Relaxed structures: Ag15In4Bi

One point defect at a time was put into Ag15In4Bi: In vacancy (site 1 of 2); In vacancy (site 2 of 2). The perfect cell has 40 atoms. Its lattice was held, and the atoms relaxed.

A neutral In vacancy (site 1 of 2) in Ag15In4Bi (P4/mmm), 40-atom cell, relaxed in r2SCAN:
{"group": "I4mm", "cell": {"a": 5.947, "c": 42.48}, "sites": [["Ag", "4b", 0, 0.5, 0.0015], ["Ag", "4b", 0, 0.5, 0.1028], ["Ag", "4b", 0, 0.5, 0.1993], ["Ag", "4b", 0, 0.5, 0.2985], ["Ag", "4b", 0, 0.5, 0.3978], ["Ag", "8c", 0.2466, 0.2466, 0.0562], ["Ag", "8c", 0.2471, 0.2471, 0.1499], ["Ag", "8c", 0.2478, 0.2478, 0.2488], ["Ag", "8c", 0.2487, 0.2487, 0.848], ["Ag", "8c", 0.2497, 0.2497, 0.9472], ["Bi", "2a", 0, 0, 0.0038], ["Bi", "2a", 0, 0, 0.4999], ["In", "2a", 0, 0, 0.1983], ["In", "2a", 0, 0, 0.299], ["In", "2a", 0, 0, 0.3976], ["In", "2a", 0, 0, 0.6023], ["In", "2a", 0, 0, 0.7004], ["In", "2a", 0, 0, 0.7976], ["In", "2a", 0, 0, 0.8985]]}

A neutral In vacancy (site 1 of 2) in Ag15In4Bi (P4/mmm), 40-atom cell, relaxed in PBEsol:
{"group": "I4mm", "cell": {"a": 5.877, "c": 41.984}, "sites": [["Ag", "4b", 0, 0.5, 0.0018], ["Ag", "4b", 0, 0.5, 0.1027], ["Ag", "4b", 0, 0.5, 0.1991], ["Ag", "4b", 0, 0.5, 0.2985], ["Ag", "4b", 0, 0.5, 0.3978], ["Ag", "8c", 0.2455, 0.2455, 0.056], ["Ag", "8c", 0.2466, 0.2466, 0.1497], ["Ag", "8c", 0.2485, 0.2485, 0.2488], ["Ag", "8c", 0.2492, 0.2492, 0.8481], ["Ag", "8c", 0.2496, 0.2496, 0.4475], ["Bi", "2a", 0, 0, 0.0026], ["Bi", "2a", 0, 0, 0.5011], ["In", "2a", 0, 0, 0.1985], ["In", "2a", 0, 0, 0.2988], ["In", "2a", 0, 0, 0.3979], ["In", "2a", 0, 0, 0.6022], ["In", "2a", 0, 0, 0.6999], ["In", "2a", 0, 0, 0.7979], ["In", "2a", 0, 0, 0.8985]]}

A neutral In vacancy (site 2 of 2) in Ag15In4Bi (P4/mmm), 40-atom cell, relaxed in r2SCAN:
{"group": "I4mm", "cell": {"a": 5.947, "c": 42.48}, "sites": [["Ag", "4b", 0, 0.5, 0.0007], ["Ag", "4b", 0, 0.5, 0.1045], ["Ag", "4b", 0, 0.5, 0.2007], ["Ag", "4b", 0, 0.5, 0.2975], ["Ag", "4b", 0, 0.5, 0.3966], ["Ag", "8c", 0.246, 0.246, 0.1538], ["Ag", "8c", 0.2461, 0.2461, 0.2477], ["Ag", "8c", 0.2483, 0.2483, 0.0553], ["Ag", "8c", 0.2484, 0.2484, 0.3469], ["Ag", "8c", 0.2498, 0.2498, 0.4461], ["Bi", "2a", 0, 0, 0.0001], ["Bi", "2a", 0, 0, 0.5016], ["In", "2a", 0, 0, 0.1047], ["In", "2a", 0, 0, 0.2965], ["In", "2a", 0, 0, 0.3976], ["In", "2a", 0, 0, 0.6035], ["In", "2a", 0, 0, 0.7008], ["In", "2a", 0, 0, 0.7977], ["In", "2a", 0, 0, 0.8967]]}

A neutral In vacancy (site 2 of 2) in Ag15In4Bi (P4/mmm), 40-atom cell, relaxed in PBEsol:
{"group": "I4mm", "cell": {"a": 5.877, "c": 41.984}, "sites": [["Ag", "4b", 0, 0.5, 0.0006], ["Ag", "4b", 0, 0.5, 0.1046], ["Ag", "4b", 0, 0.5, 0.2008], ["Ag", "4b", 0, 0.5, 0.2975], ["Ag", "4b", 0, 0.5, 0.3966], ["Ag", "8c", 0.2458, 0.2458, 0.1538], ["Ag", "8c", 0.2459, 0.2459, 0.2478], ["Ag", "8c", 0.2488, 0.2488, 0.0551], ["Ag", "8c", 0.249, 0.249, 0.347], ["Ag", "8c", 0.2498, 0.2498, 0.4462], ["Bi", "2a", 0, 0, 0.0002], ["Bi", "2a", 0, 0, 0.5013], ["In", "2a", 0, 0, 0.1044], ["In", "2a", 0, 0, 0.2969], ["In", "2a", 0, 0, 0.3974], ["In", "2a", 0, 0, 0.6037], ["In", "2a", 0, 0, 0.7009], ["In", "2a", 0, 0, 0.7975], ["In", "2a", 0, 0, 0.8969]]}
